Relaxed structures: BaIrPtO6

Biaxial strain was applied to BaIrPtO6 in the (0001) plane. Positive strain is tensile. The atoms and the rest of the lattice relaxed, so that the only stress is the imposed one.

BaIrPtO6 (P312), spin-polarized, relaxed in OFR2 (VASP):
{"group": "P312", "cell": {"a": 5.285, "c": 5.638}, "sites": [["Ba", "1a", 0, 0, 0], ["Ir", "1f", "2/3", "1/3", 0.5], ["O", "6l", 0.3772, 0.0059, 0.6906], ["Pt", "1d", "1/3", "2/3", 0.5]]}

BaIrPtO6 (P312), spin-polarized, relaxed in LDA (SIESTA) (doubtful):
{"group": "P312", "cell": {"a": 5.265, "c": 5.435}, "sites": [["Ba", "1a", 0, 0, 0], ["Ir", "1f", "2/3", "1/3", 0.5], ["O", "6l", 0.3914, 0.0052, 0.6984], ["Pt", "1d", "1/3", "2/3", 0.5]]}

BaIrPtO6 (P312), -0.5% biaxial strain in the (0001) plane, spin-polarized, relaxed in HSE06 (VASP):
{"group": "P312", "cell": {"a": 5.233, "c": 5.767}, "sites": [["Ba", "1a", 0, 0, 0], ["Ir", "1f", "2/3", "1/3", 0.5], ["O", "6l", 0.3765, 0.0085, 0.6846], ["Pt", "1d", "1/3", "2/3", 0.5]]}

BaIrPtO6 (P312), -0.5% biaxial strain in the (0001) plane, spin-polarized, relaxed in PBEsol (GPAW) (doubtful):
{"group": "P312", "cell": {"a": 5.262, "c": 5.62}, "sites": [["Ba", "1a", 0, 0, 0], ["Ir", "1f", "2/3", "1/3", 0.5], ["O", "6l", 0.386, 0.0055, 0.6916], ["Pt", "1d", "1/3", "2/3", 0.5]]}

BaIrPtO6 (P312), -0.5% biaxial strain in the (0001) plane, spin-polarized, relaxed in r2SCAN (VASP):
{"group": "P312", "cell": {"a": 5.261, "c": 5.765}, "sites": [["Ba", "1a", 0, 0, 0], ["Ir", "1f", "2/3", "1/3", 0.5], ["O", "6l", 0.3758, 0.0074, 0.6865], ["Pt", "1d", "1/3", "2/3", 0.5]]}

BaIrPtO6 (P312), -0.5% biaxial strain in the (0001) plane, spin-polarized, relaxed in OFR2 (VASP):
{"group": "P312", "cell": {"a": 5.259, "c": 5.677}, "sites": [["Ba", "1a", 0, 0, 0], ["Ir", "1f", "2/3", "1/3", 0.5], ["O", "6l", 0.3763, 0.0059, 0.6904], ["Pt", "1d", "1/3", "2/3", 0.5]]}

BaIrPtO6 (P312), -0.5% biaxial strain in the (0001) plane, spin-polarized, relaxed in LDA (SIESTA) (doubtful):
{"group": "P312", "cell": {"a": 5.239, "c": 5.472}, "sites": [["Ba", "1a", 0, 0, 0], ["Ir", "1f", "2/3", "1/3", 0.5], ["O", "6l", 0.3907, 0.0051, 0.698], ["Pt", "1d", "1/3", "2/3", 0.5]]}

BaIrPtO6 (P312), +0.5% biaxial strain in the (0001) plane, spin-polarized, relaxed in HSE06 (VASP):
{"group": "P312", "cell": {"a": 5.286, "c": 5.702}, "sites": [["Ba", "1a", 0, 0, 0], ["Ir", "1f", "2/3", "1/3", 0.5], ["O", "6l", 0.378, 0.0086, 0.6846], ["Pt", "1d", "1/3", "2/3", 0.5]]}

BaIrPtO6 (P312), +0.5% biaxial strain in the (0001) plane, spin-polarized, relaxed in PBEsol (GPAW) (doubtful):
{"group": "P312", "cell": {"a": 5.315, "c": 5.549}, "sites": [["Ba", "1a", 0, 0, 0], ["Ir", "1f", "2/3", "1/3", 0.5], ["O", "6l", 0.3877, 0.0057, 0.6922], ["Pt", "1d", "1/3", "2/3", 0.5]]}

BaIrPtO6 (P312), +0.5% biaxial strain in the (0001) plane, spin-polarized, relaxed in r2SCAN (VASP):
{"group": "P312", "cell": {"a": 5.314, "c": 5.696}, "sites": [["Ba", "1a", 0, 0, 0], ["Ir", "1f", "2/3", "1/3", 0.5], ["O", "6l", 0.3773, 0.0076, 0.6867], ["Pt", "1d", "1/3", "2/3", 0.5]]}

BaIrPtO6 (P312), +0.5% biaxial strain in the (0001) plane, spin-polarized, relaxed in OFR2 (VASP):
{"group": "P312", "cell": {"a": 5.312, "c": 5.599}, "sites": [["Ba", "1a", 0, 0, 0], ["Ir", "1f", "2/3", "1/3", 0.5], ["O", "6l", 0.3782, 0.006, 0.6909], ["Pt", "1d", "1/3", "2/3", 0.5]]}

BaIrPtO6 (P312), +0.5% biaxial strain in the (0001) plane, spin-polarized, relaxed in LDA (SIESTA) (doubtful):
{"group": "P312", "cell": {"a": 5.291, "c": 5.397}, "sites": [["Ba", "1a", 0, 0, 0], ["Ir", "1f", "2/3", "1/3", 0.5], ["O", "6l", 0.3921, 0.0053, 0.6988], ["Pt", "1d", "1/3", "2/3", 0.5]]}

BaIrPtO6 (P312), +1% biaxial strain in the (0001) plane, spin-polarized, relaxed in HSE06 (VASP):
{"group": "P312", "cell": {"a": 5.312, "c": 5.67}, "sites": [["Ba", "1a", 0, 0, 0], ["Ir", "1f", "2/3", "1/3", 0.5], ["O", "6l", 0.3787, 0.0087, 0.6847], ["Pt", "1d", "1/3", "2/3", 0.5]]}

BaIrPtO6 (P312), +1% biaxial strain in the (0001) plane, spin-polarized, relaxed in PBEsol (GPAW) (doubtful):
{"group": "P312", "cell": {"a": 5.342, "c": 5.516}, "sites": [["Ba", "1a", 0, 0, 0], ["Ir", "1f", "2/3", "1/3", 0.5], ["O", "6l", 0.3884, 0.0058, 0.6923], ["Pt", "1d", "1/3", "2/3", 0.5]]}

BaIrPtO6 (P312), +1% biaxial strain in the (0001) plane, spin-polarized, relaxed in r2SCAN (VASP):
{"group": "P312", "cell": {"a": 5.34, "c": 5.662}, "sites": [["Ba", "1a", 0, 0, 0], ["Ir", "1f", "2/3", "1/3", 0.5], ["O", "6l", 0.378, 0.0076, 0.6868], ["Pt", "1d", "1/3", "2/3", 0.5]]}

BaIrPtO6 (P312), +1% biaxial strain in the (0001) plane, spin-polarized, relaxed in OFR2 (VASP):
{"group": "P312", "cell": {"a": 5.339, "c": 5.56}, "sites": [["Ba", "1a", 0, 0, 0], ["Ir", "1f", "2/3", "1/3", 0.5], ["O", "6l", 0.3791, 0.006, 0.6913], ["Pt", "1d", "1/3", "2/3", 0.5]]}

BaIrPtO6 (P312), +1% biaxial strain in the (0001) plane, spin-polarized, relaxed in LDA (SIESTA) (doubtful):
{"group": "P312", "cell": {"a": 5.318, "c": 5.359}, "sites": [["Ba", "1a", 0, 0, 0], ["Ir", "1f", "2/3", "1/3", 0.5], ["O", "6l", 0.3926, 0.0054, 0.6992], ["Pt", "1d", "1/3", "2/3", 0.5]]}

BaIrPtO6 (P312), +1% biaxial strain in the (0001) plane, other dimensions held, spin-polarized, relaxed in HSE06 (VASP):
{"group": "P312", "cell": {"a": 5.312, "c": 5.735}, "sites": [["Ba", "1a", 0, 0, 0], ["Ir", "1f", "2/3", "1/3", 0.5], ["O", "6l", 0.3785, 0.0088, 0.683], ["Pt", "1d", "1/3", "2/3", 0.5]]}

BaIrPtO6 (P312), +1% biaxial strain in the (0001) plane, other dimensions held, spin-polarized, relaxed in PBEsol (GPAW) (doubtful):
{"group": "P312", "cell": {"a": 5.342, "c": 5.583}, "sites": [["Ba", "1a", 0, 0, 0], ["Ir", "1f", "2/3", "1/3", 0.5], ["O", "6l", 0.3875, 0.0059, 0.6902], ["Pt", "1d", "1/3", "2/3", 0.5]]}

BaIrPtO6 (P312), +1% biaxial strain in the (0001) plane, other dimensions held, spin-polarized, relaxed in r2SCAN (VASP):
{"group": "P312", "cell": {"a": 5.34, "c": 5.731}, "sites": [["Ba", "1a", 0, 0, 0], ["Ir", "1f", "2/3", "1/3", 0.5], ["O", "6l", 0.3777, 0.0077, 0.685], ["Pt", "1d", "1/3", "2/3", 0.5]]}

BaIrPtO6 (P312), +1% biaxial strain in the (0001) plane, other dimensions held, spin-polarized, relaxed in OFR2 (VASP):
{"group": "P312", "cell": {"a": 5.339, "c": 5.637}, "sites": [["Ba", "1a", 0, 0, 0], ["Ir", "1f", "2/3", "1/3", 0.5], ["O", "6l", 0.3781, 0.0062, 0.6889], ["Pt", "1d", "1/3", "2/3", 0.5]]}

BaIrPtO6 (P312), +1% biaxial strain in the (0001) plane, other dimensions held, spin-polarized, relaxed in LDA (SIESTA) (doubtful):
{"group": "P312", "cell": {"a": 5.318, "c": 5.434}, "sites": [["Ba", "1a", 0, 0, 0], ["Ir", "1f", "2/3", "1/3", 0.5], ["O", "6l", 0.3916, 0.0055, 0.6965], ["Pt", "1d", "1/3", "2/3", 0.5]]}
